Relaxed structures: InGaZnO4

Biaxial strain was applied to InGaZnO4 in the (0001) plane. Positive strain is tensile. Indices refer to the conventional cell of the ordered crystal (R3m). The atoms and the rest of the lattice relaxed, so that the only stress is the imposed one.

InGaZnO4 (R3m), -2.4% biaxial strain in the (0001) plane, relaxed in PBEsol (VASP):
{"group": "R3m", "cell": {"a": 3.238, "c": 26.39}, "sites": [["Ga", "3a", 0, 0, 0.2129], ["In", "3a", 0, 0, 0.9968], ["O", "3a", 0, 0, 0.1373], ["O", "3a", 0, 0, 0.2881], ["O", "3a", 0, 0, 0.7055], ["O", "3a", 0, 0, 0.8796], ["Zn", "3a", 0, 0, 0.7799]]}
